Relaxed structures: PbCd3Se2Te2

In PbCd3Se2Te2, every Cd atom was replaced by Mg, Zn or Hg. Each began in the structure of PbCd3Se2Te2, and the atoms and the lattice relaxed within its symmetry.

PbCd3Se2Te2 (Pm), unstable to distortion according to a learned potential, relaxed in LDA (CP2K):
{"group": "Pm", "cell": {"a": 7.369, "b": 4.449, "c": 15.267, "beta": 92.42}, "sites": [["Cd", "1a", 0.0268, 0, 0.9833], ["Cd", "1a", 0.6884, 0, 0.2493], ["Cd", "1b", 0.001, 0.5, 0.5011], ["Cd", "1b", 0.1637, 0.5, 0.2202], ["Cd", "1b", 0.5031, 0.5, 0.0127], ["Cd", "1b", 0.8227, 0.5, 0.777], ["Pb", "1a", 0.3659, 0, 0.7367], ["Pb", "1a", 0.5154, 0, 0.4829], ["Se", "1a", 0.0121, 0, 0.8112], ["Se", "1a", 0.1734, 0, 0.5523], ["Se", "1b", 0.1641, 0.5, 0.0492], ["Se", "1b", 0.4952, 0.5, 0.8398], ["Te", "1a", 0.3316, 0, 0.2922], ["Te", "1a", 0.6975, 0, 0.0669], ["Te", "1b", 0.6791, 0.5, 0.5999], ["Te", "1b", 0.8599, 0.5, 0.3255]]}

PbZn3Se2Te2 (Pm), unstable to distortion according to a learned potential, relaxed in LDA (CP2K):
{"group": "Pm", "cell": {"a": 7.029, "b": 4.176, "c": 14.574, "beta": 92.45}, "sites": [["Pb", "1a", 0.3572, 0, 0.737], ["Pb", "1a", 0.5213, 0, 0.4797], ["Se", "1a", 0.1539, 0, 0.5412], ["Se", "1a", 0.9957, 0, 0.8232], ["Se", "1b", 0.1666, 0.5, 0.0496], ["Se", "1b", 0.5067, 0.5, 0.8492], ["Te", "1a", 0.3399, 0, 0.2799], ["Te", "1a", 0.6931, 0, 0.0671], ["Te", "1b", 0.7022, 0.5, 0.6075], ["Te", "1b", 0.8655, 0.5, 0.3175], ["Zn", "1a", 0.0221, 0, 0.9907], ["Zn", "1a", 0.694, 0, 0.2457], ["Zn", "1b", 0.1697, 0.5, 0.217], ["Zn", "1b", 0.499, 0.5, 0.0162], ["Zn", "1b", 0.8201, 0.5, 0.7853], ["Zn", "1b", 0.993, 0.5, 0.4933]]}

PbHg3Se2Te2 (Pm), unstable to distortion according to a learned potential, relaxed in LDA (CP2K):
{"group": "Pm", "cell": {"a": 7.348, "b": 4.473, "c": 15.301, "beta": 92.34}, "sites": [["Hg", "1a", 0.0265, 0, 0.9766], ["Hg", "1a", 0.6816, 0, 0.2546], ["Hg", "1b", 0.0003, 0.5, 0.5021], ["Hg", "1b", 0.1619, 0.5, 0.2151], ["Hg", "1b", 0.511, 0.5, 0.0186], ["Hg", "1b", 0.8203, 0.5, 0.7783], ["Pb", "1a", 0.3774, 0, 0.7355], ["Pb", "1a", 0.5132, 0, 0.4828], ["Se", "1a", 0.0161, 0, 0.8056], ["Se", "1a", 0.173, 0, 0.5548], ["Se", "1b", 0.1644, 0.5, 0.0455], ["Se", "1b", 0.492, 0.5, 0.8417], ["Te", "1a", 0.3213, 0, 0.2932], ["Te", "1a", 0.7055, 0, 0.0709], ["Te", "1b", 0.6721, 0.5, 0.599], ["Te", "1b", 0.8633, 0.5, 0.3257]]}

PbMg3Se2Te2 (Pm), held on the lattice of PbCd3Se2Te2, relaxed in PBE (VASP):
{"group": "Pm", "cell": {"a": 7.823, "b": 4.6, "c": 15.795, "beta": 96.65}, "sites": [["Mg", "1a", 0.0158, 0, 0.9973], ["Mg", "1a", 0.7321, 0, 0.2436], ["Mg", "1b", 0.0113, 0.5, 0.4966], ["Mg", "1b", 0.2161, 0.5, 0.2209], ["Mg", "1b", 0.4917, 0.5, 0.004], ["Mg", "1b", 0.7772, 0.5, 0.7798], ["Pb", "1a", 0.2738, 0, 0.7509], ["Pb", "1a", 0.5065, 0, 0.4934], ["Se", "1a", 0.1657, 0, 0.5487], ["Se", "1a", 0.9444, 0, 0.8286], ["Se", "1b", 0.1758, 0.5, 0.0497], ["Se", "1b", 0.4704, 0.5, 0.8346], ["Te", "1a", 0.3939, 0, 0.2838], ["Te", "1a", 0.6893, 0, 0.0609], ["Te", "1b", 0.72, 0.5, 0.5952], ["Te", "1b", 0.9159, 0.5, 0.3119]]}
